Crystal record: SrCaZn4Bi4 (C2/m)

This crystal was derived from CaZn2Bi2 (P-3m1) by replacing 50% of the Ca by Sr in an ordered pattern.

Our DFT code relaxed the cell in PBEsol, with our DFT code's soft PAW datasets, plane waves to 420 eV, Gaussian smearing of 0.1 eV. A copy was also relaxed with the hybrid HSE06 (our DFT code), the machine-learned potential SevenNet-l3i5 and r2SCAN (our DFT code).

Computing times, on virtual CPUs of a shared AMD EPYC server
Method | k-points | One run
PBEsol (our DFT code) | 7×7×7 | 2 min on 1 CPU
rMS-RPBEl (VASP) | 7×7×7 | not given
r2SCAN (our DFT code) | 7×7×7 | 87 s on 2 CPUs
HSE12s (our DFT code) | 7×7×7 | 72 s on 16 CPUs
HSE06 (our DFT code) | 7×7×7 | 60 s on 16 CPUs
SevenNet-l3i5 | n/a | under 1 s on 1 CPU
One run is the wall time to compute the 10-atom cell from scratch, at fixed geometry with those k-points, plus any analysis of its bands, orbitals and charges, which differs between methods.

HSE06 tends to make a metal's bands too wide and its moments too large, so a GGA is often nearer to measurement. The density of states is a broadened average over interpolated bands, and can be 20% or more from the value at the Fermi level itself.

The crystal is monoclinic, C2/m (No. 12), with a = 17.162 Å, b = 4.577 Å, c = 7.908 Å, β = 117.3°. Its sites are Sr 2a (0, 0, 0); Ca 2d (0, 1/2, 1/2); Zn 4i (0.8132, 0, 0.145), 4i (0.3174, 0, 0.653); Bi 4i (0.3713, 0, 0.044), 4i (0.1304, 0, 0.468).

Method | Formation energy (eV/atom) | Volume per atom (Å³) | Bulk modulus (GPa) | Density of states within 0.4 eV of E_F (states/eV per atom)
PBEsol | −0.281 | 27.59 | n/a | 0.10
HSE06 | −0.403 | 28.62 | n/a | 0.05
SevenNet-l3i5 | −0.293 | 29.43 | 33 | n/a
r2SCAN | −0.384 | 28.34 | n/a | 0.07

It has no band gap in PBEsol. It has none in HSE12s or HSE06 either.

At 0 K, PBEsol finds it unstable against strain.